Relaxed structures: CoSO4

In CoSO4, the spins of the Co atoms were started parallel, alternating in sign from one plane of Co to the next, or absent. Indices refer to the conventional cell of the ordered crystal (Cmcm). The atoms, the lattice and the sizes of the moments relaxed in each state.

CoSO4 (Cmcm), spins ferromagnetic, relaxed in r2SCAN (VASP):
{"group": "Cmcm", "cell": {"a": 5.184, "b": 7.859, "c": 6.499}, "sites": [["Co", "4a", 0, 0, 0], ["O", "8f", 0, 0.2489, 0.0619], ["O", "8g", 0.2346, 0.461, 0.25], ["S", "4c", 0, 0.3501, 0.25]]}

CoSO4 (Cmcm), spins ferromagnetic, relaxed in PBE (GPAW):
{"group": "Cmcm", "cell": {"a": 5.245, "b": 7.994, "c": 6.654}, "sites": [["Co", "4a", 0, 0, 0], ["O", "8f", 0, 0.2453, 0.0631], ["O", "8g", 0.2354, 0.4568, 0.25], ["S", "4c", 0, 0.3463, 0.25]]}

CoSO4 (Cmcm), spins alternating (001) planes, relaxed in r2SCAN (VASP):
{"group": "Cmcm", "cell": {"a": 5.181, "b": 7.859, "c": 6.5}, "sites": [["Co", "4a", 0, 0, 0], ["O", "8f", 0, 0.2487, 0.0619], ["O", "8g", 0.235, 0.4606, 0.25], ["S", "4c", 0, 0.3499, 0.25]]}

CoSO4 (Cmcm), spins alternating (001) planes, relaxed in PBE (GPAW):
{"group": "Cmcm", "cell": {"a": 5.239, "b": 7.994, "c": 6.659}, "sites": [["Co", "4a", 0, 0, 0], ["O", "8f", 0, 0.245, 0.0632], ["O", "8g", 0.2362, 0.4562, 0.25], ["S", "4c", 0, 0.346, 0.25]]}

CoSO4 (Cmcm), no spin, relaxed in r2SCAN (VASP):
{"group": "Cmcm", "cell": {"a": 5.138, "b": 7.734, "c": 6.128}, "sites": [["Co", "4a", 0, 0, 0], ["O", "8f", 0, 0.2482, 0.0508], ["O", "8g", 0.2375, 0.466, 0.25], ["S", "4c", 0, 0.3505, 0.25]]}

CoSO4 (Cmcm), no spin, relaxed in PBE (GPAW):
{"group": "Cmcm", "cell": {"a": 5.17, "b": 7.88, "c": 6.266}, "sites": [["Co", "4a", 0, 0, 0], ["O", "8f", 0, 0.2468, 0.0518], ["O", "8g", 0.2406, 0.4637, 0.25], ["S", "4c", 0, 0.3479, 0.25]]}
